Relaxed structures: Ti3Te2Se2

The amount of Br in Ti3Te2Se2 was varied, by putting it in place of one Se atom (site 2 of 4) in cells of 28 and 14 atoms. In each cell the atoms and the lattice relaxed.

Ti3Te2Se2 (Pm), relaxed in PBEsol (GPAW):
{"group": "Pm", "cell": {"a": 10.018, "b": 3.576, "c": 10.098, "beta": 119.03}, "sites": [["Se", "1a", 0.3336, 0, 0.6641], ["Se", "1a", 0.352, 0, 0.3026], ["Se", "1b", 0.0548, 0.5, 0.3551], ["Se", "1b", 0.6712, 0.5, 0.3312], ["Te", "1a", 0.7116, 0, 0.0492], ["Te", "1a", 0.9475, 0, 0.6593], ["Te", "1b", 0.2823, 0.5, 0.9537], ["Te", "1b", 0.6539, 0.5, 0.7034], ["Ti", "1a", 0.4959, 0, 0.1401], ["Ti", "1a", 0.6317, 0, 0.4928], ["Ti", "1a", 0.8768, 0, 0.3647], ["Ti", "1b", 0.1363, 0.5, 0.634], ["Ti", "1b", 0.3558, 0.5, 0.4859], ["Ti", "1b", 0.4966, 0.5, 0.8639]]}

Ti3Te2Se2 (Pm), relaxed in LDA (CP2K):
{"group": "Pm", "cell": {"a": 9.966, "b": 3.568, "c": 10.06, "beta": 119.0}, "sites": [["Se", "1a", 0.3334, 0, 0.6639], ["Se", "1a", 0.3528, 0, 0.3047], ["Se", "1b", 0.0544, 0.5, 0.3565], ["Se", "1b", 0.6713, 0.5, 0.3314], ["Te", "1a", 0.7096, 0, 0.0485], ["Te", "1a", 0.9487, 0, 0.6584], ["Te", "1b", 0.2843, 0.5, 0.9554], ["Te", "1b", 0.6527, 0.5, 0.701], ["Ti", "1a", 0.496, 0, 0.1424], ["Ti", "1a", 0.6324, 0, 0.492], ["Ti", "1a", 0.8763, 0, 0.3637], ["Ti", "1b", 0.1378, 0.5, 0.6348], ["Ti", "1b", 0.354, 0.5, 0.4852], ["Ti", "1b", 0.4963, 0.5, 0.8623]]}

Br substituting for Se (site 2 of 4) in Ti3Te2Se2 (Pm), 12.5% Br, relaxed in r2SCAN (VASP):
28
Lattice="0 -7.3706 0 10.1747 0 -0.0607 5.0346 3.6853 8.9248" pbc="T T T"
Te 3.14 -5.528 0.354
Te 3.155 -1.843 0.366
Ti 5.738 -5.528 1.244
Ti 5.749 -1.843 1.233
Te 8.203 -5.528 2.601
Te 8.166 -1.843 2.657
Se 5.093 -3.69 2.998
Te 11.428 -3.687 3.008
Se 5.093 0.005 2.998
Te 11.428 0.002 3.008
Ti 3.285 -5.528 3.207
Ti 3.256 -1.843 3.263
Ti 9.02 -3.706 4.477
Ti 9.02 0.02 4.477
Ti 6.276 1.843 4.502
Ti 6.182 -1.843 4.552
Ti 12.028 -3.521 5.661
Ti 12.028 -0.164 5.661
Se 3.783 -1.843 5.758
Br 3.726 1.843 5.794
Se 10.112 -1.843 5.924
Se 10.231 1.843 5.925
Se 7.094 -3.699 6.126
Se 7.094 0.013 6.126
Ti 9.346 -3.685 7.602
Ti 9.346 0 7.602
Te 11.955 -3.674 8.487
Te 11.955 -0.011 8.487

Br substituting for Se (site 2 of 4) in Ti3Te2Se2 (Pm), 12.5% Br, relaxed in PBEsol (GPAW):
28
Lattice="0 -7.1553 0 10.057 0 -0.0632 4.9734 3.5776 8.788" pbc="T T T"
Te 3.066 -5.366 0.394
Te 3.067 -1.789 0.398
Ti 5.657 -5.366 1.175
Ti 5.656 -1.789 1.172
Te 8.085 -5.366 2.512
Te 8.051 -1.789 2.556
Se 5.029 -3.584 2.943
Te 11.234 -3.578 2.93
Se 5.029 0.006 2.943
Te 11.234 0 2.93
Ti 3.199 -5.366 3.225
Ti 3.194 -1.789 3.233
Ti 8.88 -3.591 4.402
Ti 8.88 0.013 4.402
Ti 6.215 1.789 4.439
Ti 6.142 -1.789 4.487
Ti 11.93 -3.489 5.53
Ti 11.93 -0.089 5.53
Se 3.773 -1.789 5.688
Br 3.756 1.789 5.74
Se 10.034 -1.789 5.828
Se 10.1 1.789 5.828
Se 7.023 -3.588 6.093
Se 7.023 0.01 6.093
Ti 9.258 -3.581 7.523
Ti 9.258 0.003 7.523
Te 11.861 -3.572 8.316
Te 11.861 -0.006 8.316

Br substituting for Se (site 2 of 4) in Ti3Te2Se2 (Pm), 12.5% Br, relaxed in LDA (CP2K):
28
Lattice="0 -7.1424 0 9.9982 0 -0.0602 4.9466 3.5712 8.7573" pbc="T T T"
Te 3.059 -5.357 0.377
Te 3.062 -1.786 0.381
Ti 5.629 -5.357 1.189
Ti 5.631 -1.786 1.182
Te 8.041 -5.357 2.526
Te 8.007 -1.786 2.568
Se 5.001 -3.576 2.936
Te 11.188 -3.572 2.931
Se 5.001 0.005 2.936
Te 11.188 0.001 2.931
Ti 3.198 -5.357 3.201
Ti 3.188 -1.786 3.215
Ti 8.839 -3.583 4.393
Ti 8.839 0.012 4.393
Ti 6.165 1.786 4.431
Ti 6.093 -1.786 4.48
Ti 11.857 -3.467 5.525
Ti 11.857 -0.104 5.525
Se 3.745 -1.786 5.656
Br 3.716 1.786 5.709
Se 9.972 -1.786 5.809
Se 10.044 1.786 5.807
Se 6.98 -3.582 6.054
Se 6.98 0.011 6.054
Ti 9.194 -3.573 7.477
Ti 9.194 0.002 7.477
Te 11.78 -3.564 8.296
Te 11.78 -0.007 8.296

Br substituting for Se (site 2 of 4) in Ti3Te2Se2 (Pm), 25% Br, relaxed in r2SCAN (VASP):
14
Lattice="0 -3.6848 0 -10.2383 0 0.0599 -5.0665 0 -8.8968" pbc="T T T"
Te -12.128 -1.842 -8.47
Ti -9.536 -1.842 -7.581
Te -7.039 -1.842 -6.266
Se -10.183 0 -5.821
Te -3.791 0 -5.849
Ti -12.017 -1.842 -5.57
Ti -8.974 -1.842 -4.375
Ti -6.223 0 -4.398
Ti -3.263 0 -3.19
Br -11.526 -1.842 -2.996
Se -5.081 -1.842 -2.946
Se -8.153 0 -2.751
Ti -5.91 0 -1.275
Te -3.31 0 -0.37

Br substituting for Se (site 2 of 4) in Ti3Te2Se2 (Pm), 25% Br, relaxed in PBEsol (GPAW):
14
Lattice="0 -3.5591 0 -10.1165 0 0.063 -5.0027 0 -8.7714" pbc="T T T"
Te -12.048 -1.78 -8.301
Ti -9.453 -1.78 -7.539
Te -6.986 -1.78 -6.232
Se -10.062 0 -5.751
Te -3.815 0 -5.797
Ti -11.913 -1.78 -5.436
Ti -8.838 -1.78 -4.293
Ti -6.191 0 -4.339
Ti -3.147 0 -3.199
Br -11.313 -1.78 -2.93
Se -5.002 -1.78 -2.901
Se -8.042 0 -2.637
Ti -5.813 0 -1.193
Te -3.213 0 -0.41

Br substituting for Se (site 2 of 4) in Ti3Te2Se2 (Pm), 25% Br, relaxed in LDA (CP2K):
14
Lattice="0 -3.5582 0 -10.0522 0 0.0581 -4.975 0 -8.7407" pbc="T T T"
Te -11.957 -1.779 -8.292
Ti -9.387 -1.779 -7.495
Te -6.939 -1.779 -6.188
Te -3.771 0 -5.768
Se -9.999 0 -5.732
Ti -11.821 -1.779 -5.433
Ti -8.803 -1.779 -4.276
Ti -6.141 0 -4.32
Ti -3.141 0 -3.174
Br -11.262 -1.779 -2.933
Se -4.974 -1.779 -2.896
Se -7.996 0 -2.652
Ti -5.79 0 -1.217
Te -3.209 0 -0.401
